Relaxed structures: La3SnN2

Hydrostatic pressure was applied to La3SnN2. The atoms and the lattice relaxed at each pressure.

La3SnN2 (I4/mmm), unstable to distortion according to a learned potential, relaxed in BEEF-vdW (VASP):
{"group": "I4/mmm", "cell": {"a": 4.927, "c": 12.321}, "sites": [["La", "2a", 0, 0, 0], ["La", "4d", 0, 0.5, 0.25], ["N", "4e", 0, 0, 0.1959], ["Sn", "2b", 0, 0, 0.5]]}

La3SnN2 (I4/mmm), at 1 GPa, relaxed in r2SCAN (VASP):
{"group": "I4/mmm", "cell": {"a": 4.875, "c": 12.285}, "sites": [["La", "2a", 0, 0, 0], ["La", "4d", 0, 0.5, 0.25], ["N", "4e", 0, 0, 0.1953], ["Sn", "2b", 0, 0, 0.5]]}

La3SnN2 (I4/mmm), at 1 GPa, relaxed in PBEsol (VASP):
{"group": "I4/mmm", "cell": {"a": 4.834, "c": 12.066}, "sites": [["La", "2a", 0, 0, 0], ["La", "4d", 0, 0.5, 0.25], ["N", "4e", 0, 0, 0.1958], ["Sn", "2b", 0, 0, 0.5]]}

La3SnN2 (I4/mmm), at 1 GPa, relaxed in BEEF-vdW (VASP):
{"group": "I4/mmm", "cell": {"a": 4.91, "c": 12.247}, "sites": [["La", "2a", 0, 0, 0], ["La", "4d", 0, 0.5, 0.25], ["N", "4e", 0, 0, 0.1961], ["Sn", "2b", 0, 0, 0.5]]}

La3SnN2 (I4/mmm), at 1 GPa, relaxed in AM05 (SIESTA):
{"group": "I4/mmm", "cell": {"a": 4.882, "c": 12.072}, "sites": [["La", "2a", 0, 0, 0], ["La", "4d", 0, 0.5, 0.25], ["N", "4e", 0, 0, 0.197], ["Sn", "2b", 0, 0, 0.5]]}

La3SnN2 (I4/mmm), at 2 GPa, relaxed in r2SCAN (VASP):
{"group": "I4/mmm", "cell": {"a": 4.86, "c": 12.222}, "sites": [["La", "2a", 0, 0, 0], ["La", "4d", 0, 0.5, 0.25], ["N", "4e", 0, 0, 0.1955], ["Sn", "2b", 0, 0, 0.5]]}

La3SnN2 (I4/mmm), at 2 GPa, relaxed in PBEsol (VASP):
{"group": "I4/mmm", "cell": {"a": 4.82, "c": 12.001}, "sites": [["La", "2a", 0, 0, 0], ["La", "4d", 0, 0.5, 0.25], ["N", "4e", 0, 0, 0.1959], ["Sn", "2b", 0, 0, 0.5]]}

La3SnN2 (I4/mmm), at 2 GPa, relaxed in BEEF-vdW (VASP):
{"group": "I4/mmm", "cell": {"a": 4.894, "c": 12.175}, "sites": [["La", "2a", 0, 0, 0], ["La", "4d", 0, 0.5, 0.25], ["N", "4e", 0, 0, 0.1964], ["Sn", "2b", 0, 0, 0.5]]}

La3SnN2 (I4/mmm), at 2 GPa, relaxed in AM05 (SIESTA):
{"group": "I4/mmm", "cell": {"a": 4.869, "c": 11.987}, "sites": [["La", "2a", 0, 0, 0], ["La", "4d", 0, 0.5, 0.25], ["N", "4e", 0, 0, 0.1975], ["Sn", "2b", 0, 0, 0.5]]}

La3SnN2 (I4/mmm), at 3 GPa, relaxed in r2SCAN (VASP):
{"group": "I4/mmm", "cell": {"a": 4.846, "c": 12.16}, "sites": [["La", "2a", 0, 0, 0], ["La", "4d", 0, 0.5, 0.25], ["N", "4e", 0, 0, 0.1957], ["Sn", "2b", 0, 0, 0.5]]}

La3SnN2 (I4/mmm), at 3 GPa, relaxed in PBEsol (VASP):
{"group": "I4/mmm", "cell": {"a": 4.807, "c": 11.938}, "sites": [["La", "2a", 0, 0, 0], ["La", "4d", 0, 0.5, 0.25], ["N", "4e", 0, 0, 0.1961], ["Sn", "2b", 0, 0, 0.5]]}

La3SnN2 (I4/mmm), at 3 GPa, relaxed in BEEF-vdW (VASP):
{"group": "I4/mmm", "cell": {"a": 4.879, "c": 12.107}, "sites": [["La", "2a", 0, 0, 0], ["La", "4d", 0, 0.5, 0.25], ["N", "4e", 0, 0, 0.1966], ["Sn", "2b", 0, 0, 0.5]]}

La3SnN2 (I4/mmm), at 3 GPa, relaxed in AM05 (SIESTA):
{"group": "I4/mmm", "cell": {"a": 4.857, "c": 11.919}, "sites": [["La", "2a", 0, 0, 0], ["La", "4d", 0, 0.5, 0.25], ["N", "4e", 0, 0, 0.1978], ["Sn", "2b", 0, 0, 0.5]]}
